Relaxed structures: Ta3N5

Films of Ta3N5 with (001) faces were cut to different thicknesses. Each has the bulk's composition, and bare surfaces. The in-plane lattice was held at the bulk's, and all atoms relaxed.

Ta3N5 (Cmcm), relaxed in PBE (VASP):
{"group": "Cmcm", "cell": {"a": 3.906, "b": 10.312, "c": 10.345}, "sites": [["N", "4c", 0, 0.2367, 0.75], ["N", "8f", 0, 0.047, 0.1194], ["N", "8f", 0, 0.3087, 0.0739], ["Ta", "4c", 0, 0.1979, 0.25], ["Ta", "8f", 0, 0.1334, 0.5595]]}

The (001) surface of Ta3N5 (Cmcm), 5.2 Å film, relaxed in PBE (VASP):
8
Lattice="5.5137 0 0 -1.3837 3.6529 0 0 0 16.9423" pbc="T T F"
N 0.961 2.452 6.378
Ta 1.295 0.491 6.751
N 3.684 3.484 7.048
N 2.34 0.886 8.471
Ta 2.517 3.042 8.471
N 3.684 3.484 9.894
Ta 1.295 0.491 10.191
N 0.961 2.452 10.564

The (001) surface of Ta3N5 (Cmcm), 10.3 Å film, relaxed in PBE (VASP):
16
Lattice="5.5137 0 0 -1.3837 3.6529 0 0 0 22.1147" pbc="T T F"
N 1.206 2.545 6.475
Ta 1.408 0.533 6.731
N 3.846 3.545 7.158
Ta 2.411 3.002 8.308
N 2.38 0.901 8.398
N 3.706 3.492 9.831
N 1.169 2.531 10.251
Ta 1.332 0.504 10.542
Ta 2.798 3.148 11.573
N 2.961 1.122 11.864
N 0.424 0.161 12.284
N 1.75 2.752 13.717
Ta 1.719 0.651 13.806
N 0.284 0.108 14.956
Ta 2.722 3.12 15.384
N 2.924 1.108 15.64

The (001) surface of Ta3N5 (Cmcm), 15.5 Å film, relaxed in PBE (VASP):
24
Lattice="5.5137 0 0 -1.3837 3.6529 0 0 0 27.2871" pbc="T T F"
N 1.145 2.522 6.48
Ta 1.343 0.509 6.73
N 3.784 3.522 7.161
Ta 2.347 2.978 8.32
N 2.314 0.877 8.402
N 3.649 3.471 9.83
N 1.121 2.513 10.248
Ta 1.261 0.478 10.483
Ta 2.775 3.14 11.634
N 2.925 1.108 11.822
N 0.401 0.152 12.286
Ta 1.851 0.701 13.644
N 1.791 2.767 13.644
N 0.401 0.152 15.001
N 2.925 1.108 15.466
Ta 2.775 3.14 15.653
Ta 1.261 0.478 16.804
N 1.121 2.513 17.039
N 3.649 3.471 17.457
N 2.314 0.877 18.885
Ta 2.347 2.978 18.967
N 3.784 3.522 20.126
Ta 1.343 0.509 20.557
N 1.145 2.522 20.807
